Relaxed structures: TiNi2Si6

Biaxial strain was applied to TiNi2Si6 in the (0001) plane. Positive strain is tensile. Indices refer to the conventional cell of the ordered crystal (P-3m1). The atoms and the rest of the lattice relaxed, so that the only stress is the imposed one.

TiNi2Si6 (P-3m1), relaxed in PBEsol (GPAW):
{"group": "P-3m1", "cell": {"a": 3.691, "c": 10.706}, "sites": [["Ni", "2d", "1/3", "2/3", 0.1491], ["Si", "2c", 0, 0, 0.2452], ["Si", "2d", "1/3", "2/3", 0.3636], ["Si", "2d", "1/3", "2/3", 0.9323], ["Ti", "1b", 0, 0, 0.5]]}

TiNi2Si6 (P-3m1), -1% biaxial strain in the (0001) plane, relaxed in r2SCAN (VASP):
{"group": "P-3m1", "cell": {"a": 3.658, "c": 10.76}, "sites": [["Ni", "2d", "1/3", "2/3", 0.1487], ["Si", "2c", 0, 0, 0.2451], ["Si", "2d", "1/3", "2/3", 0.3611], ["Si", "2d", "1/3", "2/3", 0.9339], ["Ti", "1b", 0, 0, 0.5]]}

TiNi2Si6 (P-3m1), -1% biaxial strain in the (0001) plane, relaxed in PBEsol (GPAW):
{"group": "P-3m1", "cell": {"a": 3.655, "c": 10.77}, "sites": [["Ni", "2d", "1/3", "2/3", 0.1495], ["Si", "2c", 0, 0, 0.246], ["Si", "2d", "1/3", "2/3", 0.3633], ["Si", "2d", "1/3", "2/3", 0.9334], ["Ti", "1b", 0, 0, 0.5]]}

TiNi2Si6 (P-3m1), -2% biaxial strain in the (0001) plane, relaxed in r2SCAN (VASP):
{"group": "P-3m1", "cell": {"a": 3.621, "c": 10.822}, "sites": [["Ni", "2d", "1/3", "2/3", 0.149], ["Si", "2c", 0, 0, 0.246], ["Si", "2d", "1/3", "2/3", 0.3609], ["Si", "2d", "1/3", "2/3", 0.9349], ["Ti", "1b", 0, 0, 0.5]]}

TiNi2Si6 (P-3m1), -2% biaxial strain in the (0001) plane, relaxed in PBEsol (GPAW):
{"group": "P-3m1", "cell": {"a": 3.618, "c": 10.837}, "sites": [["Ni", "2d", "1/3", "2/3", 0.1498], ["Si", "2c", 0, 0, 0.2469], ["Si", "2d", "1/3", "2/3", 0.363], ["Si", "2d", "1/3", "2/3", 0.9344], ["Ti", "1b", 0, 0, 0.5]]}

TiNi2Si6 (P-3m1), -3% biaxial strain in the (0001) plane, relaxed in r2SCAN (VASP):
{"group": "P-3m1", "cell": {"a": 3.585, "c": 10.889}, "sites": [["Ni", "2d", "1/3", "2/3", 0.1494], ["Si", "2c", 0, 0, 0.2469], ["Si", "2d", "1/3", "2/3", 0.3608], ["Si", "2d", "1/3", "2/3", 0.936], ["Ti", "1b", 0, 0, 0.5]]}

TiNi2Si6 (P-3m1), -3% biaxial strain in the (0001) plane, relaxed in PBEsol (GPAW):
{"group": "P-3m1", "cell": {"a": 3.581, "c": 10.909}, "sites": [["Ni", "2d", "1/3", "2/3", 0.1501], ["Si", "2c", 0, 0, 0.2478], ["Si", "2d", "1/3", "2/3", 0.3629], ["Si", "2d", "1/3", "2/3", 0.9355], ["Ti", "1b", 0, 0, 0.5]]}

TiNi2Si6 (P-3m1), -3% biaxial strain in the (0001) plane, other dimensions held, relaxed in r2SCAN (VASP):
{"group": "P-3m1", "cell": {"a": 3.585, "c": 10.702}, "sites": [["Ni", "2d", "1/3", "2/3", 0.1492], ["Si", "2c", 0, 0, 0.2459], ["Si", "2d", "1/3", "2/3", 0.3618], ["Si", "2d", "1/3", "2/3", 0.9345], ["Ti", "1b", 0, 0, 0.5]]}

TiNi2Si6 (P-3m1), -3% biaxial strain in the (0001) plane, other dimensions held, relaxed in PBEsol (GPAW):
{"group": "P-3m1", "cell": {"a": 3.581, "c": 10.706}, "sites": [["Ni", "2d", "1/3", "2/3", 0.15], ["Si", "2c", 0, 0, 0.2469], ["Si", "2d", "1/3", "2/3", 0.364], ["Si", "2d", "1/3", "2/3", 0.934], ["Ti", "1b", 0, 0, 0.5]]}
